Crystal record: Ba2PdCuP2 (P-6m2)

The starting structure is a calculated one from the Open Quantum Materials Database.

Method
VASP relaxed the cell in r2SCAN, with PBE PAW potentials (P, Cu, Pd, Ba_sv_GW), a 520 eV cutoff, Gaussian smearing of 0.1 eV. That geometry also served for the hybrid HSE06 (VASP). A copy was also relaxed with PBEsol (VASP).

Computing times, on virtual CPUs of a shared Intel Xeon server
Method | k-points | One run
r2SCAN (VASP) | 11×11×4 | not given
r2SCAN (GPAW) | 11×11×4 | 1.9 min on 8 CPUs
PBEsol (VASP) | 11×11×4 | not given
HSE06 (VASP) | 10×10×4 | not given
One run is the wall time to compute the 6-atom cell from scratch, at fixed geometry with those k-points, plus any analysis of its bands, orbitals and charges, which differs between methods. HSE06 (VASP) takes its exact exchange from every second k-point along each axis.

The formation energy's elemental references include orthorhombic P. HSE06 tends to make a metal's bands too wide and its moments too large, so a GGA is often nearer to measurement. The density of states is a broadened average over interpolated bands, and can be 20% or more from the value at the Fermi level itself.

Structure
data_Ba2PdCuP2
_symmetry_space_group_name_H-M 'P-6m2'
_symmetry_Int_Tables_number 187
_cell_length_a 4.201
_cell_length_b 4.201
_cell_length_c 9.382
_cell_angle_alpha 90
_cell_angle_beta 90
_cell_angle_gamma 120
loop_
_atom_site_label
_atom_site_fract_x
_atom_site_fract_y
_atom_site_fract_z
P1 0.3333 0.6667 0.5
P2 0.6667 0.3333 0
Cu1 0.6667 0.3333 0.5
Pd1 0.3333 0.6667 0
Ba1 0 0 0.2496

Stability
At 0 K, local-orbital PBEsol in the program SIESTA finds no imaginary vibration at the zone centre.

Properties
Property | r2SCAN | HSE06 | PBEsol
Formation energy (eV/atom) | −0.988 | n/a | −0.892
Volume per atom (Å³) | 23.90 | n/a | 23.02
Density of states at E_F (states/eV per atom) | 0.25 | 0.18 | 0.31

It has no band gap in r2SCAN, and the states at the Fermi level are mainly Pd d and P p. It has none in HSE06 either.